Computed properties of FeCuBC (Amm2)

FeCuBC was modelled from CoCuBC (Amm2; itself made from NiB by substitution) by replacing Co by Fe.

Method
Structure relaxed by PBEsol in the program Quantum ESPRESSO. Also run on that structure: r2SCAN (VASP). Relaxed separately: the machine-learned potential PET-OMat-S and LDA (VASP).

Computing times, on virtual CPUs of a shared Intel Xeon server
Method | k-points | One run
PBEsol (Quantum ESPRESSO) | 14×13×13 | 2.3 min on 8 CPUs
LDA (VASP) | 14×13×13 | not given
r2SCAN (VASP) | 14×13×13 | not given
PET-OMat-S | n/a | under 1 s on 1 CPU
One run is the wall time to compute the 4-atom cell from scratch, at fixed geometry with those k-points, plus any analysis of its bands, orbitals and charges, which differs between methods.

The formation energy's elemental references include diamond-cubic C. The Fermi velocity is from interpolated bands, which at times puts it 10 to 20% too low. The density of states is a broadened average over interpolated bands, and can be 20% or more from the value at the Fermi level itself. Bulk FeCuBC was computed with parallel spins. At its relaxed geometry under PBEsol, the lower of two antiparallel starts ends about 35 meV per magnetic atom lower, so the moment, gap and stability given are not the ground state's.

Structure
The crystal is orthorhombic (Amm2). Its primitive cell in extended XYZ format, in Å:
4
Lattice="2.667 0 0 0 1.6271 3.7076 0 -1.6271 3.7076" pbc="T T T"
B 1.333 0 4.068
C 0 0 3.192
Fe 1.333 0 6.363
Cu 0 0 1.208

Properties
Formation energy (eV/atom): PBEsol gives 0.330, PET-OMat-S gives 0.362
Spin moment per atom (μB): PBEsol gives 0.27, r2SCAN gives 0.49, LDA gives 0.00
Volume per atom (Å³): PBEsol gives 8.04, PET-OMat-S gives 8.47
Bulk modulus (GPa): PET-OMat-S gives 160
Density of states at E_F (states/eV per atom): PBEsol gives 0.56, r2SCAN gives 0.45, LDA gives 0.62
Mean Fermi velocity (10⁵ m/s): PBEsol gives 2.6, r2SCAN gives 2.6, LDA gives 2.2

It has no band gap in PBEsol, and the states at the Fermi level are mainly Fe d.

Stability
At 0 K, PET-OMat-S finds no imaginary vibration in a supercell of 64 atoms. In PBEsol it is unstable against its elements.